AgHg2InSe4 (Ama2)

This crystal was built from AgHg2InSe4 (I-42m) by rearranging the Ag and Hg atoms into a pattern of space group Ama2.

How was it computed?
r2SCAN: meta-GGA DFT (VASP), gave the structure
PBEsol: plane-wave DFT (VASP), relaxed for itself
PET-MAD-S 1.6: machine-learned potential, relaxed for itself
GAM: plane-wave DFT (VASP), relaxed for itself

Computing times, on virtual CPUs of a shared Intel Xeon server
Method | k-points | One run
r2SCAN (VASP) | 4×4×3 | 3.8 min on 8 CPUs
PBEsol (VASP) | 4×4×3 | 3.7 min on 2 CPUs
GAM (VASP) | 4×4×3 | 3 min on 4 CPUs
PBE0 (VASP) | 2×2×2 | 4.7 min on 12 CPUs
HSE06 (VASP) | 2×2×2 | 6.8 min on 12 CPUs
PET-MAD-S 1.6 | n/a | under 1 s on 1 CPU
One run is the wall time to compute the 16-atom cell from scratch, at fixed geometry with those k-points, plus any analysis of its bands, orbitals and charges, which differs between methods.

GAM is a nonseparable gradient functional of the Minnesota family, made for molecules, including those with transition metals.

Where are the atoms?
The crystal is orthorhombic, Ama2 (No. 40), with a = 8.644 Å, b = 8.670 Å, c = 12.327 Å. Its sites are Se 4b (1/4, 0.490, 0.1217), 4b (1/4, 0.002, 0.1290), 8c (0.006, 0.242, 0.3752); Hg 4b (1/4, 0.230, 0.7513), 4a (0, 0, 0.9941); In 4b (1/4, 0.255, 0.2493); Ag 4a (0, 0, 0.5043). In has 4 Se at 2.58 to 2.65 Å; Ag has 4 Se at 2.60 to 2.64 Å; Hg has 4 Se at 2.62 to 2.79 Å.

What is known of its stability?
At 0 K, PET-MAD-S 1.6 finds no imaginary vibration at the zone centre. In r2SCAN another ordering, of space group Fmm2, lies 6 meV/atom lower.

What does the calculation predict?
Property | r2SCAN | PBEsol | PET-MAD-S 1.6 | GAM
Formation energy (eV/atom) | −0.380 | −0.279 | −0.383 | −0.207
Volume per atom (Å³) | 28.87 | 28.15 | 28.83 | 31.89
Bulk modulus (GPa) | n/a | n/a | 47 | n/a

It has no band gap in r2SCAN.